Relaxed structures: AlSiP

In AlSiP, every Si atom was replaced by Ge or Pb. Each began in the structure of AlSiP, and the atoms and the lattice relaxed within its symmetry.

AlSiP (P3m1), relaxed in r2SCAN (our DFT code):
{"group": "P3m1", "cell": {"a": 3.864, "c": 9.53}, "sites": [["Al", "1a", 0, 0, 0.0001], ["Al", "1b", "1/3", "2/3", 0.3333], ["P", "1b", "1/3", "2/3", 0.0865], ["P", "1c", "2/3", "1/3", 0.4183], ["Si", "1a", 0, 0, 0.7403], ["Si", "1c", "2/3", "1/3", 0.6587]]}

AlPbP (P3m1), unstable to distortion according to a learned potential, relaxed in r2SCAN (our DFT code):
{"group": "P3m1", "cell": {"a": 3.788, "c": 12.467}, "sites": [["Al", "1a", 0, 0, 0.0464], ["Al", "1b", "1/3", "2/3", 0.304], ["P", "1b", "1/3", "2/3", 0.1103], ["P", "1c", "2/3", "1/3", 0.3678], ["Pb", "1a", 0, 0, 0.8159], ["Pb", "1c", "2/3", "1/3", 0.5928]]}

AlPbP (P3m1), unstable to distortion according to a learned potential, relaxed in PBEsol (VASP):
{"group": "P3m1", "cell": {"a": 3.769, "c": 12.347}, "sites": [["Al", "1a", 0, 0, 0.0439], ["Al", "1b", "1/3", "2/3", 0.3047], ["P", "1b", "1/3", "2/3", 0.1097], ["P", "1c", "2/3", "1/3", 0.3705], ["Pb", "1a", 0, 0, 0.8125], ["Pb", "1c", "2/3", "1/3", 0.5958]]}

AlGeP (P3m1), held on the lattice of AlSiP, relaxed in r2SCAN (our DFT code):
{"group": "P3m1", "cell": {"a": 3.864, "c": 9.53}, "sites": [["Al", "1a", 0, 0, 0.0044], ["Al", "1b", "1/3", "2/3", 0.3314], ["Ge", "1a", 0, 0, 0.7464], ["Ge", "1c", "2/3", "1/3", 0.657], ["P", "1b", "1/3", "2/3", 0.0863], ["P", "1c", "2/3", "1/3", 0.4117]]}

AlGeP (P3m1), held on the lattice of AlSiP, relaxed in PBEsol (VASP):
{"group": "P3m1", "cell": {"a": 3.857, "c": 9.518}, "sites": [["Al", "1a", 0, 0, 0.0045], ["Al", "1b", "1/3", "2/3", 0.3314], ["Ge", "1a", 0, 0, 0.7467], ["Ge", "1c", "2/3", "1/3", 0.6568], ["P", "1b", "1/3", "2/3", 0.0863], ["P", "1c", "2/3", "1/3", 0.4116]]}
